Relaxed structures: VPt3

Films of VPt3 with (111) faces were cut to different thicknesses. Each has the bulk's composition, and bare surfaces. The in-plane lattice was held at the bulk's, and all atoms relaxed.

The (111) surface of VPt3 (Pm-3m), 9.1 Å film, spin-polarized, relaxed in PBE:
16
Lattice="5.5423 0 0 -2.7711 4.7997 0 0 0 19.7878" pbc="T T F"
Pt 0 1.632 6.489
Pt -1.357 3.984 6.489
Pt 1.357 3.984 6.489
V 2.771 1.6 6.634
V 0 3.2 8.551
Pt 1.38 0.797 8.773
Pt 4.162 0.797 8.773
Pt 2.771 3.206 8.773
Pt -1.38 2.403 11.015
Pt 1.38 2.403 11.015
Pt 0 4.794 11.015
V 0 0 11.237
V 2.771 1.6 13.154
Pt 0 1.567 13.298
Pt -1.414 4.016 13.298
Pt 1.414 4.016 13.298

The (111) surface of VPt3 (Pm-3m), 11.3 Å film, spin-polarized, relaxed in PBE:
20
Lattice="5.5423 0 0 -2.7711 4.7997 0 0 0 22.0505" pbc="T T F"
Pt 0 1.636 6.5
Pt -1.354 3.982 6.5
Pt 1.354 3.982 6.5
V 2.771 1.6 6.607
V 0 3.2 8.577
Pt 1.384 0.799 8.789
Pt 4.158 0.799 8.789
Pt 2.771 3.201 8.789
V 0 0 11.025
Pt 2.771 0 11.025
Pt -1.386 2.4 11.025
Pt 1.386 2.4 11.025
Pt 0 1.598 13.261
Pt -1.387 4.001 13.261
Pt 1.387 4.001 13.261
V 2.771 1.6 13.474
V 0 3.2 15.444
Pt 1.417 0.818 15.55
Pt 4.125 0.818 15.55
Pt 2.771 3.164 15.55

The (111) surface of VPt3 (Pm-3m), 13.6 Å film, spin-polarized, relaxed in PBE:
24
Lattice="5.5423 0 0 -2.7711 4.7997 0 0 0 24.3131" pbc="T T F"
Pt 0 1.635 6.497
Pt -1.356 3.982 6.497
Pt 1.356 3.982 6.497
V 2.771 1.6 6.6
V 0 3.2 8.568
Pt 1.381 0.797 8.791
Pt 4.161 0.797 8.791
Pt 2.771 3.205 8.791
Pt -1.383 2.401 11.032
Pt 1.383 2.401 11.032
Pt 0 4.797 11.032
V 0 0 11.052
Pt 0 1.602 13.281
V 2.771 1.6 13.261
Pt -1.383 3.999 13.281
Pt 1.383 3.999 13.281
Pt 1.39 0.803 15.522
Pt 4.152 0.803 15.522
Pt 2.771 3.195 15.522
V 0 3.2 15.745
V 0 0 17.713
Pt -1.356 2.417 17.817
Pt 1.356 2.417 17.817
Pt 0 4.765 17.817
